Relaxed structures: CsBr

Biaxial strain was applied to CsBr in the (110) plane. Positive strain is tensile. The atoms and the rest of the lattice relaxed, so that the only stress is the imposed one.

CsBr (Pm-3m), -2.4% biaxial strain in the (110) plane, relaxed in PBEsol (VASP):
{"group": "Cmmm", "cell": {"a": 5.862, "b": 6.105, "c": 4.145}, "sites": [["Br", "2c", 0, 0.5, 0.5], ["Cs", "2a", 0, 0, 0]]}

CsBr (Pm-3m), -1.2% biaxial strain in the (110) plane, relaxed in PBEsol (VASP):
{"group": "Cmmm", "cell": {"a": 5.934, "b": 6.056, "c": 4.196}, "sites": [["Br", "2c", 0, 0.5, 0.5], ["Cs", "2a", 0, 0, 0]]}

CsBr (Pm-3m), +1.2% biaxial strain in the (110) plane, relaxed in PBEsol (VASP):
{"group": "Cmmm", "cell": {"a": 5.956, "b": 6.078, "c": 4.298}, "sites": [["Br", "2c", 0, 0.5, 0.5], ["Cs", "2a", 0, 0, 0]]}

CsBr (Pm-3m), +2.4% biaxial strain in the (110) plane, relaxed in PBEsol (VASP):
{"group": "Cmmm", "cell": {"a": 5.905, "b": 6.15, "c": 4.349}, "sites": [["Br", "2c", 0, 0.5, 0.5], ["Cs", "2a", 0, 0, 0]]}

CsBr (Pm-3m), +2.4% biaxial strain in the (110) plane, other dimensions held, relaxed in PBEsol (VASP):
{"group": "Cmmm", "cell": {"a": 6.006, "b": 6.15, "c": 4.349}, "sites": [["Br", "2c", 0, 0.5, 0.5], ["Cs", "2a", 0, 0, 0]]}
